Sn3V2S2Se8 (P3m1)

This crystal was built from Hf3V2S2Se8 (P3m1; itself made from HfSe2 by substitution) by replacing Hf by Sn.

Method
GPAW relaxed the cell in PBE+D3(BJ), with GPAW's PBE PAW data sets, plane waves to 550 eV, Gaussian smearing of 0.1 eV, D3(BJ) dispersion.

Computing times, on virtual CPUs of a shared server
Method | k-points | One run
PBE+D3(BJ) (GPAW) | 11×11×1 | 5.5 min on 8 CPUs
revTPSS (VASP) | 11×11×1 | not given
One run is the wall time to compute the 15-atom cell from scratch, at fixed geometry with those k-points, plus any analysis of its bands, orbitals and charges, which differs between methods.

A machine-learned potential finds that this structure, once disturbed, distorts and gains at least 9 meV per atom. The density of states is a broadened average over interpolated bands, and can be 20% or more from the value at the Fermi level itself. The formation energy's elemental references include the S8 molecule. Bulk Sn3V2S2Se8 was computed with parallel spins. At its relaxed geometry under PBE+D3(BJ), one antiparallel start ends within 15 meV per magnetic atom, so the true order is left open.

Structure
The crystal is trigonal (P3m1). Its primitive cell in extended XYZ format, in Å:
15
Lattice="3.1688 1.8295 0 -3.1688 1.8295 0 0 0 29.0542" pbc="T T T"
S 0 0 3.824
S 0 0 27.603
V -1.056 1.83 28.796
V -1.056 1.83 23.563
Se 1.056 1.83 1.201
Se 0 0 9.907
Se 1.056 1.83 6.957
Se 0 0 16.14
Se 1.056 1.83 13.207
Se 0 0 22.148
Se 1.056 1.83 19.443
Se 1.056 1.83 24.987
Sn -1.056 1.83 5.311
Sn -1.056 1.83 11.556
Sn -1.056 1.83 17.792

Properties
Property | PBE+D3(BJ)
Formation energy (eV/atom) | −0.461
Spin moment per atom (μB) | 0.15
Volume per atom (Å³) | 22.46
Density of states within 0.4 eV of E_F (states/eV per atom) | 0.41

It has no band gap in PBE+D3(BJ), and the states at the Fermi level are mainly V d.